W6Ni16Si7 (Fm-3m)

The starting structure is that of Nb6Ni16Ge7 (Fm-3m), with Nb replaced by W, and Ge replaced by Si.

VASP relaxed the atoms and the lattice in PBE, with PBE PAW potentials (Si, Ni_pv, W_sv), a 520 eV cutoff, Gaussian smearing of 0.1 eV and 4×4×4 k-points along the computed cell's own vectors. The spins are collinear and spin–orbit coupling is left out, so no moment has an orbital part. An atom's moment is the part within a sphere round it, so the atoms' moments needn't add up to the cell's.

Computing times, on virtual CPUs of a shared Intel Xeon server
Method | k-points | Work | Runs | Total CPU time
PBE (VASP) | 4×4×4 | 1 cell of 29 atoms, relaxed | 2 | 78 min
A total includes any relaxation, mostly from another method's geometry, and further runs for band edges, spin states, other properties or references, whose cells and meshes can differ.

The PBE formation energy is against the pure elements, each relaxed by the same method, and has no fitted corrections. In a test on known compounds, such values lay typically 0.05 eV per atom from measured enthalpies, and over 0.18 in one case of ten. It doesn't show whether the crystal is stable against other compounds.

Net spin moment of the 29-atom cell: PBE gives 0.00 μB
Formation energy: PBE gives −0.378 eV/atom
Volume: PBE gives 11.86 Å³ per atom

In PBE the state given has no atom with a moment of 0.1 μB or more, and no gap or one of under 0.1 eV. Its spins started with sizes of 1.5 μB on Ni. The crystal was relaxed from a start with parallel spins. No antiparallel start was tried, and one might keep its moments. The relaxation kept the symmetry of the atoms and their starting spins. Any distortions of under 0.02 Å were then averaged out.

The crystal is cubic (Fm-3m). Its 29-atom cell in extended XYZ format, in Å:
29
Lattice="0 5.5607 5.5607 5.5607 0 5.5607 5.5607 5.5607 0" pbc="T T T"
Si 2.78 0 2.78
Si 2.78 2.78 0
Si 0 0 0
Si 2.78 2.78 5.561
Si 2.78 5.561 2.78
Si 0 2.78 2.78
Si 5.561 2.78 2.78
Ni 4.263 4.263 1.297
Ni 9.227 7.456 9.227
Ni 9.824 6.858 6.858
Ni 3.666 1.895 1.895
Ni 7.456 9.227 9.227
Ni 1.895 1.895 3.666
Ni 9.227 9.227 7.456
Ni 1.297 4.263 4.263
Ni 7.456 7.456 7.456
Ni 6.858 6.858 9.824
Ni 1.297 1.297 1.297
Ni 6.858 9.824 6.858
Ni 9.824 9.824 9.824
Ni 3.666 3.666 3.666
Ni 4.263 1.297 4.263
Ni 1.895 3.666 1.895
W 3.573 5.561 5.561
W 5.561 5.561 3.573
W 7.548 5.561 5.561
W 5.561 5.561 7.548
W 5.561 3.573 5.561
W 5.561 7.548 5.561

Spin moments in μB, in the same order of atoms:
PBE: 0.00 0.00 0.00 0.00 0.00 0.00 0.00 0.00 0.00 0.00 0.00 0.00 0.00 0.00 0.00 0.00 0.00 0.00 0.00 0.00 0.00 0.00 0.00 0.00 0.00 0.00 0.00 0.00 0.00